Crystal record: UO3 (P6/mmm)

The starting structure is Crystallography Open Database 1527743.

Method
Structure relaxed by r2SCAN in the program VASP. Also run on that structure: the hybrid HSE06 (our DFT code). Relaxed separately: PBEsol (VASP).

Computing times, on virtual CPUs of a shared AMD EPYC server
Method | k-points | One run
r2SCAN (VASP) | 9×11×11 | not given
PBEsol (VASP) | 9×11×11 | not given
r2SCAN+rVV10 (our DFT code) | 9×11×11 | 16 s on 1 CPU
SCAN+rVV10 (VASP) | 9×11×11 | not given
HISS (our DFT code) | 5×6×6 | 28 s on 2 CPUs
HSE06 (our DFT code) | 5×6×6 | 19 s on 2 CPUs
One run is the wall time to compute the 4-atom cell from scratch, at fixed geometry with those k-points, plus any analysis of its bands, orbitals and charges, which differs between methods.

A machine-learned potential finds that this structure, once disturbed, distorts and gains at least 55 meV per atom. Spin-orbit coupling is left out of the properties listed below, though it is strong in a 5f shell. Spin-orbit coupling splits 5f bands by about 1 eV, so the gaps, masses and densities of states of a method without it are rough. Optical values are for the mean permittivity over polarisations, from direct transitions, broadened by 0.1 eV or more, and lack excitons, local fields and phonons. They have a k-mesh of their own (24×28×28), which can leave them a few per cent off. For HSE06 they come from the transitions of r2SCAN, all moved by the difference between the direct gaps, which can jump by a few tenths of an eV where that gap changes its k-point or its bands. The onset of absorption is not the band gap. In tests on known crystals, it was typically 23% too low in PBEsol and 8% too low in r2SCAN, but 9% too high with the hybrid HSE06. In tests on transparent crystals, the index at 589 nm was typically 11% too high in PBEsol and 6% too high in r2SCAN, and 3 or 4% off with the hybrid HSE06.

Structure
The crystal is hexagonal (P6/mmm). Its primitive cell in extended XYZ format, in Å:
4
Lattice="4.1161 0 0 0 3.3718 1.9467 0 -3.3718 1.9467" pbc="T T T"
O 2.058 0 3.699
O 0 -1.124 1.752
O 0 1.124 1.752
U 0 0 3.699

Properties
Property | r2SCAN | HSE06 | PBEsol
Band gap (eV) | 0.58 | 1.76 | 0.40
Formation energy (eV/atom) | −3.175 | n/a | −2.982
Volume per atom (Å³) | 13.51 | n/a | 13.36
Onset of strong absorption (10 per μm), in eV | 1.92 | 3.01 | 1.74
Reflectance at 589 nm (%) | 35.7 | 25.0 | 38.4
Refractive index at 589 nm | 3.78 | 3.00 | 3.95

In r2SCAN the gap is indirect; the valence edge is mainly O p; the conduction edge is mainly U f. The hybrid HISS in our DFT code disagrees on the band gap, giving 2.35 eV.

Experiment
A sample of this composition has been made, with a cell that fits P212121 (Siegel et al., 1966).

Stability
At 0 K, PBEsol finds it unstable, with imaginary vibration at the zone centre (down to 288i cm⁻¹).